Relaxed structures: W3MoSe8

Biaxial strain was applied to W3MoSe8 in the (0001) plane. Positive strain is tensile. The atoms and the rest of the lattice relaxed, so that the only stress is the imposed one.

W3MoSe8 (P-6m2), -1% biaxial strain in the (0001) plane, relaxed in PBE+D3(BJ) (VASP):
{"group": "P-6m2", "cell": {"a": 3.247, "c": 25.651}, "sites": [["Mo", "1e", "2/3", "1/3", 0], ["Se", "2h", "1/3", "2/3", 0.0658], ["Se", "2h", "1/3", "2/3", 0.4338], ["Se", "2i", "2/3", "1/3", 0.1834], ["Se", "2i", "2/3", "1/3", 0.3159], ["W", "1f", "2/3", "1/3", 0.5], ["W", "2h", "1/3", "2/3", 0.2497]]}

W3MoSe8 (P-6m2), -2% biaxial strain in the (0001) plane, relaxed in PBE+D3(BJ) (VASP):
{"group": "P-6m2", "cell": {"a": 3.214, "c": 25.754}, "sites": [["Mo", "1e", "2/3", "1/3", 0], ["Se", "2h", "1/3", "2/3", 0.066], ["Se", "2h", "1/3", "2/3", 0.4335], ["Se", "2i", "2/3", "1/3", 0.1832], ["Se", "2i", "2/3", "1/3", 0.3162], ["W", "1f", "2/3", "1/3", 0.5], ["W", "2h", "1/3", "2/3", 0.2497]]}

W3MoSe8 (P-6m2), -3% biaxial strain in the (0001) plane, relaxed in PBE+D3(BJ) (VASP):
{"group": "P-6m2", "cell": {"a": 3.182, "c": 25.86}, "sites": [["Mo", "1e", "2/3", "1/3", 0], ["Se", "2h", "1/3", "2/3", 0.0662], ["Se", "2h", "1/3", "2/3", 0.4333], ["Se", "2i", "2/3", "1/3", 0.183], ["Se", "2i", "2/3", "1/3", 0.3164], ["W", "1f", "2/3", "1/3", 0.5], ["W", "2h", "1/3", "2/3", 0.2497]]}

W3MoSe8 (P-6m2), -3% biaxial strain in the (0001) plane, other dimensions held, relaxed in PBE+D3(BJ) (VASP):
{"group": "P-6m2", "cell": {"a": 3.182, "c": 25.547}, "sites": [["Mo", "1e", "2/3", "1/3", 0], ["Se", "2h", "1/3", "2/3", 0.0669], ["Se", "2h", "1/3", "2/3", 0.4326], ["Se", "2i", "2/3", "1/3", 0.1823], ["Se", "2i", "2/3", "1/3", 0.3171], ["W", "1f", "2/3", "1/3", 0.5], ["W", "2h", "1/3", "2/3", 0.2497]]}
